Relaxed structures: BaRh2Sn

The crystal structure of BaRh2Sn was changed from R-3m to Pmmn or P63/mmc. The composition was held, and the atoms and the lattice relaxed within each structure's symmetry.

BaRh2Sn (R-3m), relaxed in PBEsol (VASP):
{"group": "R-3m", "cell": {"a": 4.553, "c": 16.434}, "sites": [["Ba", "3a", 0, 0, 0], ["Rh", "6c", 0, 0, 0.1879], ["Sn", "3b", 0, 0, 0.5]]}

BaRh2Sn (R-3m), relaxed in LDA+SOC (our DFT code):
{"group": "R-3m", "cell": {"a": 4.515, "c": 16.211}, "sites": [["Ba", "3a", 0, 0, 0], ["Rh", "6c", 0, 0, 0.1881], ["Sn", "3b", 0, 0, 0.5]]}

BaRh2Sn (R-3m), relaxed in r2SCAN+D3(BJ)+SOC (our DFT code):
{"group": "R-3m", "cell": {"a": 4.563, "c": 16.558}, "sites": [["Ba", "3a", 0, 0, 0], ["Rh", "6c", 0, 0, 0.1883], ["Sn", "3b", 0, 0, 0.5]]}

BaRh2Sn (R-3m), relaxed in HSE06 (our DFT code):
{"group": "R-3m", "cell": {"a": 4.51, "c": 16.7}, "sites": [["Ba", "3a", 0, 0, 0], ["Rh", "6c", 0, 0, 0.1963], ["Sn", "3b", 0, 0, 0.5]]}

BaRh2Sn (Pmmn), relaxed in r2SCAN (our DFT code):
{"group": "Pmmn", "origin": 2, "cell": {"a": 4.491, "b": 7.058, "c": 6.231}, "sites": [["Ba", "2a", 0.25, 0.25, 0.1393], ["Rh", "4e", 0.25, 0.0524, 0.621], ["Sn", "2b", 0.25, 0.75, 0.3616]]}

BaRh2Sn (Pmmn), relaxed in PBEsol (VASP):
{"group": "Pmmn", "origin": 2, "cell": {"a": 4.459, "b": 6.893, "c": 6.155}, "sites": [["Ba", "2a", 0.25, 0.25, 0.1425], ["Rh", "4e", 0.25, 0.0482, 0.6277], ["Sn", "2b", 0.25, 0.75, 0.3531]]}

BaRh2Sn (Pmmn), relaxed in LDA+SOC (our DFT code):
{"group": "Pmmn", "origin": 2, "cell": {"a": 4.415, "b": 6.783, "c": 6.098}, "sites": [["Ba", "2a", 0.25, 0.25, 0.1426], ["Rh", "4e", 0.25, 0.0461, 0.6306], ["Sn", "2b", 0.25, 0.75, 0.3503]]}

BaRh2Sn (Pmmn), relaxed in r2SCAN+D3(BJ)+SOC (our DFT code):
{"group": "Pmmn", "origin": 2, "cell": {"a": 4.472, "b": 6.922, "c": 6.203}, "sites": [["Ba", "2a", 0.25, 0.25, 0.1395], ["Rh", "4e", 0.25, 0.0485, 0.6276], ["Sn", "2b", 0.25, 0.75, 0.3556]]}

BaRh2Sn (Pmmn), relaxed in HSE06 (our DFT code):
{"group": "Pmmn", "origin": 2, "cell": {"a": 4.452, "b": 6.846, "c": 6.337}, "sites": [["Ba", "2a", 0.25, 0.25, 0.1452], ["Rh", "4e", 0.25, 0.0454, 0.6327], ["Sn", "2b", 0.25, 0.75, 0.359]]}

BaRh2Sn (P63/mmc), relaxed in PBEsol (VASP):
{"group": "P6_3/mmc", "cell": {"a": 4.547, "c": 10.974}, "sites": [["Ba", "2c", "1/3", "2/3", 0.25], ["Rh", "4f", "1/3", "2/3", 0.5331], ["Sn", "2a", 0, 0, 0]]}

BaRh2Sn (P63/mmc), relaxed in LDA+SOC (our DFT code):
{"group": "P6_3/mmc", "cell": {"a": 4.508, "c": 10.829}, "sites": [["Ba", "2c", "1/3", "2/3", 0.25], ["Rh", "4f", "1/3", "2/3", 0.5334], ["Sn", "2a", 0, 0, 0]]}

BaRh2Sn (P63/mmc), relaxed in r2SCAN+D3(BJ)+SOC (our DFT code):
{"group": "P6_3/mmc", "cell": {"a": 4.553, "c": 11.058}, "sites": [["Ba", "2c", "1/3", "2/3", 0.25], ["Rh", "4f", "1/3", "2/3", 0.5346], ["Sn", "2a", 0, 0, 0]]}

BaRh2Sn (P63/mmc), relaxed in HSE06 (our DFT code):
{"group": "P6_3/mmc", "cell": {"a": 4.513, "c": 11.104}, "sites": [["Ba", "2c", "1/3", "2/3", 0.25], ["Rh", "4f", "1/3", "2/3", 0.5446], ["Sn", "2a", 0, 0, 0]]}
